Relaxed structures: Ba2Hf3O8

In Ba2Hf3O8, a fraction x of the Hf atoms was replaced by Zr. Every composition used one cell of 13 atoms with 3 of these sites, and the atoms and the lattice relaxed.

Ba2Hf3O8 (C2/m), relaxed in PBEsol (VASP):
{"group": "C2/m", "cell": {"a": 12.417, "b": 6.515, "c": 5.481, "beta": 110.28}, "sites": [["Ba", "4i", 0.2192, 0.5, 0.1653], ["Hf", "2a", 0, 0, 0], ["Hf", "4h", 0, 0.2613, 0.5], ["O", "4i", 0.091, 0, 0.4024], ["O", "4i", 0.1009, 0.5, 0.4715], ["O", "8j", 0.0958, 0.2153, 0.8863]]}

Ba2Hf3O8 (C2/m), relaxed in OFR2 (VASP):
{"group": "C2/m", "cell": {"a": 12.424, "b": 6.512, "c": 5.479, "beta": 110.31}, "sites": [["Ba", "4i", 0.2192, 0.5, 0.1656], ["Hf", "2a", 0, 0, 0], ["Hf", "4h", 0, 0.2615, 0.5], ["O", "4i", 0.0912, 0, 0.4026], ["O", "4i", 0.1014, 0.5, 0.4734], ["O", "8j", 0.0956, 0.2154, 0.8864]]}

Ba2Hf2ZrO8 (C2/m), relaxed in OFR2 (VASP):
{"group": "C2/m", "cell": {"a": 12.424, "b": 6.508, "c": 5.529, "beta": 110.37}, "sites": [["Ba", "4i", 0.2191, 0.5, 0.1668], ["Hf", "4h", 0, 0.2615, 0.5], ["O", "4i", 0.0914, 0, 0.4048], ["O", "4i", 0.1007, 0.5, 0.4701], ["O", "8j", 0.0962, 0.2169, 0.8834], ["Zr", "2a", 0, 0, 0]]}

Ba2HfZr2O8 (C2/m), relaxed in PBEsol (VASP):
{"group": "C2/m", "cell": {"a": 12.403, "b": 6.6, "c": 5.488, "beta": 110.46}, "sites": [["Ba", "4i", 0.2191, 0.5, 0.1631], ["Hf", "2a", 0, 0, 0], ["O", "4i", 0.0918, 0, 0.4013], ["O", "4i", 0.1021, 0.5, 0.474], ["O", "8j", 0.0967, 0.2133, 0.8895], ["Zr", "4h", 0, 0.2616, 0.5]]}

Ba2HfZr2O8 (C2/m), relaxed in OFR2 (VASP):
{"group": "C2/m", "cell": {"a": 12.409, "b": 6.606, "c": 5.487, "beta": 110.5}, "sites": [["Ba", "4i", 0.2191, 0.5, 0.1631], ["Hf", "2a", 0, 0, 0], ["O", "4i", 0.0921, 0, 0.4014], ["O", "4i", 0.1028, 0.5, 0.4765], ["O", "8j", 0.0966, 0.2132, 0.8899], ["Zr", "4h", 0, 0.2618, 0.5]]}

Ba2Zr3O8 (C2/m), relaxed in PBEsol (VASP):
{"group": "C2/m", "cell": {"a": 12.405, "b": 6.597, "c": 5.533, "beta": 110.53}, "sites": [["Ba", "4i", 0.219, 0.5, 0.1642], ["O", "4i", 0.0919, 0, 0.4034], ["O", "4i", 0.1013, 0.5, 0.4705], ["O", "8j", 0.0973, 0.2146, 0.8869], ["Zr", "2a", 0, 0, 0], ["Zr", "4h", 0, 0.2616, 0.5]]}

Ba2Zr3O8 (C2/m), relaxed in OFR2 (VASP):
{"group": "C2/m", "cell": {"a": 12.413, "b": 6.603, "c": 5.536, "beta": 110.58}, "sites": [["Ba", "4i", 0.219, 0.5, 0.1642], ["O", "4i", 0.0923, 0, 0.4036], ["O", "4i", 0.102, 0.5, 0.4725], ["O", "8j", 0.0972, 0.2147, 0.8871], ["Zr", "2a", 0, 0, 0], ["Zr", "4h", 0, 0.2619, 0.5]]}
